Trigonal Co3Zn2Sn from first principles

The starting structure is that of Mn2Pd3Sn (P-3m1), with Pd replaced by Co, and Mn replaced by Zn.

VASP relaxed the atoms and the lattice in PBE, with PBE PAW potentials (Co, Zn, Sn_d), a 520 eV cutoff, Gaussian smearing of 0.1 eV and 7×7×3 k-points along the computed cell's own vectors. The spins are collinear and spin–orbit coupling is left out, so no moment has an orbital part. An atom's moment is the part within a sphere round it, so the atoms' moments needn't add up to the cell's.

Computing times, on virtual CPUs of a shared Intel Xeon server
Method | k-points | Work | Runs | Total CPU time
PBE (VASP) | 7×7×3 | 1 cell of 12 atoms, relaxed | 5 | 3 h
A total includes any relaxation, mostly from another method's geometry, and further runs for band edges, spin states, other properties or references, whose cells and meshes can differ.

The PBE formation energy is against the pure elements, each relaxed by the same method, and has no fitted corrections. In a test on known compounds, such values lay typically 0.05 eV per atom from measured enthalpies, and over 0.18 in one case of ten. It doesn't show whether the crystal is stable against other compounds.

The crystal is trigonal, P-3m1 (No. 164), with a = 4.182 Å, c = 10.291 Å. These and the sites are of the conventional cell, and the computed one has 12 atoms.

Element | Site | Position | Spin moment in PBE (μB)
Co | 2d | 1/3, 2/3, 0.4172 | 0.00
Co | 2d | 2/3, 1/3, 0.0811 | 0.00
Co | 2c | 0, 0, 0.2457 | 0.00
Zn | 1b | 0, 0, 1/2 | 0.00
Zn | 2d | 1/3, 2/3, 0.1560 | 0.00
Zn | 1a | 0, 0, 0 | 0.00
Sn | 2d | 2/3, 1/3, 0.3293 | 0.00

Property | Method and value
Net spin moment of the 12-atom cell | PBE gives 0.00 μB
Formation energy | PBE gives −0.004 eV/atom
Volume | PBE gives 12.99 Å³ per atom

In PBE the state given has no atom with a moment of 0.1 μB or more, and no gap or one of under 0.1 eV. Its spins started with sizes of 2.5 μB on Co. The crystal was first relaxed from a start with parallel spins, and two other patterns of signs were then tried at that geometry. Both ended with much the same moments as the first. An order that wasn't tried may lie lower. The relaxation kept the symmetry of the atoms and their starting spins. Any distortions of under 0.02 Å were then averaged out.